Computed properties of TaSn4S5Se5 (Cm)

The starting structure is that of SnSe2 (P-3m1), with 1/2 of the Se replaced by S and 1/5 of the Sn replaced by Ta in one ordered arrangement.

Method
Our DFT code relaxed the cell in r2SCAN+D3(BJ), with our DFT code's soft PAW datasets, plane waves to 500 eV, Gaussian smearing of 0.1 eV. That geometry also served for the hybrid HSE06+D3(BJ) (our DFT code). A copy was also relaxed with rVV10 (our DFT code).

Computing times, on virtual CPUs of a shared AMD EPYC server
Method | k-points | One run
r2SCAN+D3(BJ) (our DFT code) | 9×9×2 | 2 min on 2 CPUs
r2SCAN+D3(BJ) (VASP) | 9×9×2 | not given
rVV10 (our DFT code) | 9×9×2 | 1.7 min on 2 CPUs
r2SCAN+rVV10 (our DFT code) | 9×9×2 | 80 s on 2 CPUs
HSE06+D3(BJ) (our DFT code) | 9×9×2 | 89 s on 12 CPUs
One run is the wall time to compute the 15-atom cell from scratch, at fixed geometry with those k-points, plus any analysis of its bands, orbitals and charges, which differs between methods.

The formation energy's elemental references include the S8 molecule. HSE06+D3(BJ) tends to make a metal's bands too wide and its moments too large, so a GGA is often nearer to measurement. The density of states is a broadened average over interpolated bands, and can be 20% or more from the value at the Fermi level itself.

Structure
The crystal is monoclinic (Cm). Its primitive cell in POSCAR format:
TaSn4S5Se5
1.0
0 -3.6794 0
-6.8906 1.8397 0.131
0.5524 0 -14.4303
S Se Sn Ta
5 5 4 1
Direct
0.2293 0.4586 0.784
0.9718 0.9436 0.8173
0.5683 0.1366 0.6239
0.7757 0.5514 0.228
0.6314 0.2627 0.9776
0.8332 0.6663 0.5728
0.4226 0.8453 0.3909
0.1566 0.3132 0.4144
0.0489 0.0978 0.1804
0.3645 0.7291 0.0149
0.0023 0.0047 0.9949
0.6005 0.2011 0.801
0.1976 0.3951 0.607
0.4117 0.8233 0.2018
0.7856 0.5711 0.391

Properties
Formation energy (eV/atom): r2SCAN+D3(BJ) gives −0.602, rVV10 gives −0.483
Volume per atom (Å³): r2SCAN+D3(BJ) gives 24.37, rVV10 gives 25.21
Bulk modulus (GPa): rVV10 gives 32
Density of states within 0.4 eV of E_F (states/eV per atom): r2SCAN+D3(BJ) gives 0.13, HSE06+D3(BJ) gives 0.09, rVV10 gives 0.17

It has no band gap in r2SCAN+D3(BJ). It has none in HSE06+D3(BJ) either.